Relaxed structures: Hf2CSe

Films of Hf2CSe with (11-20) faces were cut to different thicknesses. Each has the bulk's composition, and bare surfaces. Indices refer to the conventional cell of the ordered crystal (R3m). The in-plane lattice was held at the bulk's, and all atoms relaxed.

The (11-20) surface of Hf2CSe (R3m), 5.1 Å film, relaxed in r2SCAN:
12
Lattice="6.5695 -0.01 0 -1.7662 5.6444 0 0 0 16.3787" pbc="T T F"
Se 3.172 3.895 5.998
Hf 1.917 1.575 6.541
Hf -0.894 3.112 6.655
C -0.184 5.116 6.683
Se 4.123 1.296 8.189
C 0.675 2.322 8.189
Hf 1.279 4.513 8.189
Hf 4.793 5.504 8.189
Hf -0.894 3.112 9.723
C -0.184 5.116 9.696
Hf 1.917 1.575 9.838
Se 3.172 3.895 10.38

The (11-20) surface of Hf2CSe (R3m), 5.1 Å film, relaxed in PBEsol:
12
Lattice="6.5336 0.0004 0 -1.7476 5.5851 0 0 0 16.3787" pbc="T T F"
Se 3.162 3.917 6.084
Hf 1.95 1.559 6.576
Hf -0.877 3.052 6.675
C -0.192 5.048 6.676
Se 4.082 1.307 8.189
C 0.642 2.262 8.189
Hf 1.284 4.457 8.189
Hf 4.76 5.469 8.189
Hf -0.877 3.052 9.704
C -0.192 5.048 9.703
Hf 1.95 1.559 9.803
Se 3.162 3.917 10.295

The (11-20) surface of Hf2CSe (R3m), 6.8 Å film, relaxed in r2SCAN:
16
Lattice="6.5695 -0.01 0 -1.7662 5.6444 0 0 0 18.0681" pbc="T T F"
Se 3.145 3.972 6.068
Hf 1.931 1.571 6.564
Hf -0.91 3.117 6.622
C -0.223 5.116 6.681
Se 4.154 1.266 8.058
C 0.662 2.266 8.153
Hf 1.218 4.474 8.177
Hf 4.808 5.567 8.246
Hf 5.691 2.745 9.822
Hf 2.101 1.652 9.891
C -0.221 5.088 9.915
Se 3.27 4.089 10.01
Hf -0.027 0.294 11.446
C 0.66 2.294 11.387
Hf 1.048 4.393 11.504
Se 4.028 1.15 12

The (11-20) surface of Hf2CSe (R3m), 6.8 Å film, relaxed in PBEsol:
16
Lattice="6.5336 0.0004 0 -1.7476 5.5851 0 0 0 18.0681" pbc="T T F"
Se 3.148 3.977 6.15
Hf 1.962 1.563 6.624
Hf -0.892 3.056 6.645
C -0.226 5.055 6.68
Se 4.13 1.268 8.088
C 0.631 2.23 8.166
Hf 1.219 4.427 8.19
Hf 4.776 5.522 8.237
Hf 5.65 2.729 9.831
Hf 2.093 1.634 9.878
C -0.243 5.023 9.903
Se 3.256 4.06 9.98
Hf -0.018 0.264 11.423
C 0.647 2.263 11.388
Hf 1.088 4.356 11.445
Se 4.022 1.185 11.918

The (11-20) surface of Hf2CSe (R3m), 8.4 Å film, relaxed in r2SCAN:
20
Lattice="6.5695 -0.01 0 -1.7662 5.6444 0 0 0 19.7574" pbc="T T F"
Se 3.137 3.946 6.003
Hf 1.904 1.596 6.532
Hf -0.916 3.112 6.627
C -0.229 5.125 6.698
Se 4.14 1.291 8.08
C 0.651 2.273 8.146
Hf 1.209 4.489 8.176
Hf 4.812 5.57 8.213
Hf 2.02 1.632 9.879
Hf -0.841 2.802 9.879
Se 3.287 4.062 9.879
C -0.203 5.076 9.879
Hf 4.812 5.57 11.544
C 0.651 2.273 11.611
Hf 1.209 4.489 11.581
Se 4.14 1.291 11.677
Hf -0.916 3.112 13.13
C -0.229 5.125 13.06
Hf 1.904 1.596 13.226
Se 3.137 3.946 13.754

The (11-20) surface of Hf2CSe (R3m), 8.4 Å film, relaxed in PBEsol:
20
Lattice="6.5336 0.0004 0 -1.7476 5.5851 0 0 0 19.7574" pbc="T T F"
Se 3.142 3.961 6.117
Hf 1.935 1.587 6.597
Hf -0.888 3.053 6.649
C -0.225 5.06 6.708
Se 4.118 1.294 8.115
C 0.626 2.236 8.171
Hf 1.212 4.445 8.2
Hf 4.777 5.52 8.212
Hf 2.016 1.614 9.879
Hf -0.847 2.772 9.879
Se 3.268 4.03 9.879
C -0.23 5.016 9.879
Hf 4.777 5.52 11.545
Se 4.118 1.294 11.642
C 0.626 2.236 11.587
Hf 1.212 4.445 11.557
C -0.225 5.06 13.05
Hf -0.888 3.053 13.108
Hf 1.935 1.587 13.16
Se 3.142 3.961 13.641

The (11-20) surface of Hf2CSe (R3m), 10.1 Å film, relaxed in r2SCAN:
24
Lattice="6.5695 -0.01 0 -1.7662 5.6444 0 0 0 21.4468" pbc="T T F"
Se 3.131 3.957 6.012
Hf 1.892 1.594 6.527
Hf -0.918 3.124 6.598
C -0.231 5.129 6.685
Se 4.147 1.293 8.041
C 0.652 2.271 8.155
Hf 1.201 4.494 8.176
Hf 4.803 5.57 8.214
Hf -0.856 2.809 9.839
Hf 2.013 1.633 9.879
Se 3.279 4.075 9.893
C -0.221 5.078 9.874
Se 4.162 1.253 11.553
C 0.662 2.256 11.573
Hf 1.13 4.455 11.568
Hf -1.739 5.631 11.608
Hf 5.686 2.748 13.232
Hf 2.085 1.672 13.271
C -0.231 5.094 13.292
Se 3.264 4.115 13.406
Hf -0.035 0.301 14.849
C 0.652 2.307 14.761
Hf 1.009 4.416 14.92
Se 4.014 1.135 15.435

The (11-20) surface of Hf2CSe (R3m), 10.1 Å film, relaxed in PBEsol:
24
Lattice="6.5336 0.0004 0 -1.7476 5.5851 0 0 0 21.4468" pbc="T T F"
Se 3.14 3.973 6.132
Hf 1.931 1.583 6.607
Hf -0.887 3.062 6.629
C -0.227 5.064 6.703
Se 4.124 1.299 8.084
C 0.627 2.236 8.184
Hf 1.205 4.448 8.212
Hf 4.771 5.524 8.219
Hf 2.009 1.621 9.888
Hf -0.858 2.776 9.853
Se 3.264 4.041 9.906
C -0.245 5.018 9.884
Se 4.138 1.249 11.541
C 0.629 2.226 11.563
Hf 1.135 4.414 11.559
Hf -1.732 5.569 11.594
Hf 2.079 1.656 13.234
Hf 5.645 2.731 13.228
C -0.246 5.028 13.263
Se 3.25 4.092 13.362
C 0.646 2.272 14.744
Hf -0.013 0.27 14.818
Hf 1.057 4.376 14.84
Se 4.014 1.18 15.315
